Relaxed structures: MgPd4Sn2

In MgPd4Sn2, one Pd atom in 16 (5-fold site) was replaced by Ni, Cu or Pt. All runs used one cell of 28 atoms, in which the atoms and the lattice relaxed.

MgPd4Sn2 (R-3m), relaxed in r2SCAN:
{"group": "R-3m", "cell": {"a": 4.461, "c": 21.886}, "sites": [["Mg", "3a", 0, 0, 0], ["Pd", "6c", 0, 0, 0.1246], ["Pd", "6c", 0, 0, 0.3758], ["Sn", "6c", 0, 0, 0.2469]]}

MgPd4Sn2 (R-3m), relaxed in PBEsol:
{"group": "R-3m", "cell": {"a": 4.435, "c": 21.747}, "sites": [["Mg", "3a", 0, 0, 0], ["Pd", "6c", 0, 0, 0.1247], ["Pd", "6c", 0, 0, 0.3762], ["Sn", "6c", 0, 0, 0.2469]]}

MgPd4Sn2 (R-3m), relaxed in r2SCAN+rVV10:
{"group": "R-3m", "cell": {"a": 4.442, "c": 21.777}, "sites": [["Mg", "3a", 0, 0, 0], ["Pd", "6c", 0, 0, 0.1248], ["Pd", "6c", 0, 0, 0.3761], ["Sn", "6c", 0, 0, 0.247]]}

Ni substituting for Pd (5-fold site) in MgPd4Sn2 (R-3m), 1 in 16, relaxed in r2SCAN:
{"group": "R3m", "cell": {"a": 8.898, "c": 21.826}, "sites": [["Mg", "3a", 0, 0, 0.9994], ["Mg", "9b", 0.1682, 0.3364, 0.333], ["Ni", "3a", 0, 0, 0.8777], ["Pd", "3a", 0, 0, 0.124], ["Pd", "3a", 0, 0, 0.3744], ["Pd", "3a", 0, 0, 0.6235], ["Pd", "9b", 0.003, 0.5015, 0.3759], ["Pd", "9b", 0.0034, 0.5017, 0.1244], ["Pd", "9b", 0.1677, 0.3354, 0.9578], ["Pd", "9b", 0.1683, 0.3366, 0.2088], ["Sn", "3a", 0, 0, 0.2458], ["Sn", "3a", 0, 0, 0.7591], ["Sn", "9b", 0.0008, 0.5004, 0.7528], ["Sn", "9b", 0.1714, 0.3427, 0.5794]]}

Ni substituting for Pd (5-fold site) in MgPd4Sn2 (R-3m), 1 in 16, relaxed in PBEsol:
{"group": "R3m", "cell": {"a": 8.846, "c": 21.697}, "sites": [["Mg", "3a", 0, 0, 0.0005], ["Mg", "9b", 0.0033, 0.5017, 0.0003], ["Ni", "3a", 0, 0, 0.1222], ["Pd", "3a", 0, 0, 0.3775], ["Pd", "3a", 0, 0, 0.6254], ["Pd", "3a", 0, 0, 0.8758], ["Pd", "9b", 0.0022, 0.5011, 0.3758], ["Pd", "9b", 0.0033, 0.5016, 0.1248], ["Pd", "9b", 0.1682, 0.3365, 0.9569], ["Pd", "9b", 0.1686, 0.3373, 0.2088], ["Sn", "3a", 0, 0, 0.2407], ["Sn", "3a", 0, 0, 0.7543], ["Sn", "9b", 0.009, 0.5045, 0.7539], ["Sn", "9b", 0.1671, 0.3341, 0.5806]]}

Ni substituting for Pd (5-fold site) in MgPd4Sn2 (R-3m), 1 in 16, relaxed in r2SCAN+rVV10:
{"group": "R3m", "cell": {"a": 8.86, "c": 21.721}, "sites": [["Mg", "3a", 0, 0, 0.0006], ["Mg", "9b", 0.0031, 0.5016, 0.0003], ["Ni", "3a", 0, 0, 0.1224], ["Pd", "3a", 0, 0, 0.3769], ["Pd", "3a", 0, 0, 0.6253], ["Pd", "3a", 0, 0, 0.8759], ["Pd", "9b", 0.0022, 0.5011, 0.3758], ["Pd", "9b", 0.0032, 0.5016, 0.1247], ["Pd", "9b", 0.1682, 0.3365, 0.9571], ["Pd", "9b", 0.1685, 0.337, 0.2088], ["Sn", "3a", 0, 0, 0.2409], ["Sn", "3a", 0, 0, 0.7541], ["Sn", "9b", 0.0093, 0.5046, 0.7539], ["Sn", "9b", 0.1671, 0.3342, 0.5807]]}

Cu substituting for Pd (5-fold site) in MgPd4Sn2 (R-3m), 1 in 16, relaxed in r2SCAN:
{"group": "R3m", "cell": {"a": 8.913, "c": 21.867}, "sites": [["Cu", "3a", 0, 0, 0.1274], ["Mg", "3a", 0, 0, 0.0014], ["Mg", "9b", 0.0019, 0.501, 0.9999], ["Pd", "3a", 0, 0, 0.3762], ["Pd", "3a", 0, 0, 0.6244], ["Pd", "3a", 0, 0, 0.8758], ["Pd", "9b", 0.001, 0.5005, 0.1243], ["Pd", "9b", 0.0011, 0.5005, 0.6244], ["Pd", "9b", 0.0021, 0.5011, 0.3748], ["Pd", "9b", 0.1671, 0.3343, 0.2085], ["Sn", "3a", 0, 0, 0.2465], ["Sn", "3a", 0, 0, 0.7535], ["Sn", "9b", 0.0004, 0.5002, 0.2466], ["Sn", "9b", 0.0042, 0.5021, 0.7531]]}

Cu substituting for Pd (5-fold site) in MgPd4Sn2 (R-3m), 1 in 16, relaxed in PBEsol:
{"group": "R3m", "cell": {"a": 8.86, "c": 21.744}, "sites": [["Cu", "3a", 0, 0, 0.8727], ["Mg", "3a", 0, 0, 0.9986], ["Mg", "9b", 0.1677, 0.3354, 0.3334], ["Pd", "3a", 0, 0, 0.1244], ["Pd", "3a", 0, 0, 0.3759], ["Pd", "3a", 0, 0, 0.6232], ["Pd", "9b", 0.0014, 0.5007, 0.1248], ["Pd", "9b", 0.1671, 0.3342, 0.7092], ["Pd", "9b", 0.1674, 0.3347, 0.2089], ["Pd", "9b", 0.1679, 0.3358, 0.9584], ["Sn", "3a", 0, 0, 0.2463], ["Sn", "3a", 0, 0, 0.7537], ["Sn", "9b", 0.1667, 0.3334, 0.0869], ["Sn", "9b", 0.169, 0.338, 0.5801]]}

Cu substituting for Pd (5-fold site) in MgPd4Sn2 (R-3m), 1 in 16, relaxed in r2SCAN+rVV10:
{"group": "R3m", "cell": {"a": 8.874, "c": 21.763}, "sites": [["Cu", "3a", 0, 0, 0.1274], ["Mg", "3a", 0, 0, 0.0014], ["Mg", "9b", 0.0021, 0.501, 0.9999], ["Pd", "3a", 0, 0, 0.3767], ["Pd", "3a", 0, 0, 0.6242], ["Pd", "3a", 0, 0, 0.8756], ["Pd", "9b", 0.0009, 0.5005, 0.6241], ["Pd", "9b", 0.0012, 0.5006, 0.1245], ["Pd", "9b", 0.0023, 0.5012, 0.375], ["Pd", "9b", 0.1672, 0.3345, 0.2084], ["Sn", "3a", 0, 0, 0.2465], ["Sn", "3a", 0, 0, 0.7535], ["Sn", "9b", 0.0003, 0.5002, 0.2467], ["Sn", "9b", 0.0045, 0.5023, 0.753]]}

Pt substituting for Pd (5-fold site) in MgPd4Sn2 (R-3m), 1 in 16, relaxed in r2SCAN:
{"group": "R3m", "cell": {"a": 8.923, "c": 21.887}, "sites": [["Mg", "3a", 0, 0, 0.0005], ["Mg", "9b", 0.0005, 0.5002, 0.9999], ["Pd", "3a", 0, 0, 0.1245], ["Pd", "3a", 0, 0, 0.3758], ["Pd", "3a", 0, 0, 0.625], ["Pd", "9b", 0.0003, 0.5002, 0.1244], ["Pd", "9b", 0.0011, 0.5005, 0.3751], ["Pd", "9b", 0.1668, 0.3337, 0.2087], ["Pd", "9b", 0.1673, 0.3346, 0.9577], ["Pt", "3a", 0, 0, 0.8769], ["Sn", "3a", 0, 0, 0.2466], ["Sn", "3a", 0, 0, 0.7543], ["Sn", "9b", 0.0008, 0.5004, 0.7531], ["Sn", "9b", 0.1669, 0.3338, 0.5799]]}

Pt substituting for Pd (5-fold site) in MgPd4Sn2 (R-3m), 1 in 16, relaxed in PBEsol:
{"group": "R3m", "cell": {"a": 8.87, "c": 21.766}, "sites": [["Mg", "3a", 0, 0, 0.9995], ["Mg", "9b", 0.167, 0.3341, 0.3334], ["Pd", "3a", 0, 0, 0.3754], ["Pd", "3a", 0, 0, 0.6236], ["Pd", "3a", 0, 0, 0.8752], ["Pd", "9b", 0, 0.5, 0.1247], ["Pd", "9b", 0.0001, 0.5, 0.8754], ["Pd", "9b", 0.0006, 0.5003, 0.3761], ["Pd", "9b", 0.1671, 0.3342, 0.9579], ["Pt", "3a", 0, 0, 0.1236], ["Sn", "3a", 0, 0, 0.2461], ["Sn", "3a", 0, 0, 0.7533], ["Sn", "9b", 0.1668, 0.3335, 0.0868], ["Sn", "9b", 0.167, 0.3341, 0.5802]]}

Pt substituting for Pd (5-fold site) in MgPd4Sn2 (R-3m), 1 in 16, relaxed in r2SCAN+rVV10:
{"group": "R3m", "cell": {"a": 8.884, "c": 21.781}, "sites": [["Mg", "3a", 0, 0, 0.9995], ["Mg", "9b", 0.167, 0.3339, 0.3334], ["Pd", "3a", 0, 0, 0.3753], ["Pd", "3a", 0, 0, 0.6237], ["Pd", "3a", 0, 0, 0.8753], ["Pd", "9b", 0.0002, 0.5001, 0.1248], ["Pd", "9b", 0.001, 0.5005, 0.376], ["Pd", "9b", 0.1667, 0.3334, 0.2088], ["Pd", "9b", 0.1672, 0.3343, 0.9579], ["Pt", "3a", 0, 0, 0.1234], ["Sn", "3a", 0, 0, 0.246], ["Sn", "3a", 0, 0, 0.7532], ["Sn", "9b", 0.0002, 0.5001, 0.7533], ["Sn", "9b", 0.1671, 0.3341, 0.5804]]}
